AlB3Sb3As (Pm)

This crystal was built from AlB3P3As (Pm; itself made from BP by substitution) by replacing P by Sb.

How was it computed?
We optimised the atoms and lattice with plane-wave r2SCAN in our DFT code, keeping the symmetry. For comparison we relaxed it with PBEsol (our DFT code) and the machine-learned potential SevenNet-l3i5.

Computing times, on virtual CPUs of a shared AMD EPYC server
Method | k-points | One run
r2SCAN (our DFT code) | 7×12×7 | 2.7 min on 1 CPU
PBEsol (our DFT code) | 7×12×7 | 1.8 min on 1 CPU
rSCAN (VASP) | 7×12×7 | not given
HLE17 (VASP) | 7×12×7 | not given
HSE06 (VASP) | 6×12×6 | not given
SevenNet-l3i5 | n/a | under 1 s on 1 CPU
One run is the wall time to compute the 8-atom cell from scratch, at fixed geometry with those k-points, plus any analysis of its bands, orbitals and charges, which differs between methods. HSE06 (VASP) takes its exact exchange from every second k-point along each axis.

The density of states is a broadened average over interpolated bands, and can be 20% or more from the value at the Fermi level itself.

Where are the atoms?
data_AlB3Sb3As
_symmetry_space_group_name_H-M 'Pm'
_symmetry_Int_Tables_number 6
_cell_length_a 6.275
_cell_length_b 3.741
_cell_length_c 6.636
_cell_angle_alpha 90
_cell_angle_beta 90.17
_cell_angle_gamma 90
loop_
_atom_site_label
_atom_site_fract_x
_atom_site_fract_y
_atom_site_fract_z
B1 0.5119 0 0.1805
B2 0.9816 0.5 0.3249
B3 0.0017 0 0.8426
Al1 0.5016 0.5 0.6452
Sb1 0.1312 0 0.1702
Sb2 0.0914 0.5 0.6616
Sb3 0.6418 0 0.8662
As1 0.6387 0.5 0.3088

What does the calculation predict?
Property | Method and value
Formation energy (eV/atom) | r2SCAN gives 0.276, PBEsol gives 0.339, SevenNet-l3i5 gives 0.315
Volume per atom (Å³) | r2SCAN gives 19.47, PBEsol gives 19.12, SevenNet-l3i5 gives 19.42
Bulk modulus (GPa) | SevenNet-l3i5 gives 69
Density of states at E_F (states/eV per atom) | r2SCAN gives 0.05, PBEsol gives 0.11
Highest phonon at Γ (cm⁻¹) | r2SCAN gives 594, PBEsol gives 584, SevenNet-l3i5 gives 632

It has no band gap in r2SCAN.

What is known of its stability?
At 0 K, r2SCAN finds no imaginary vibration at the zone centre, though PBEsol finds a vibration that is very soft or unstable. In r2SCAN it is unstable against its elements.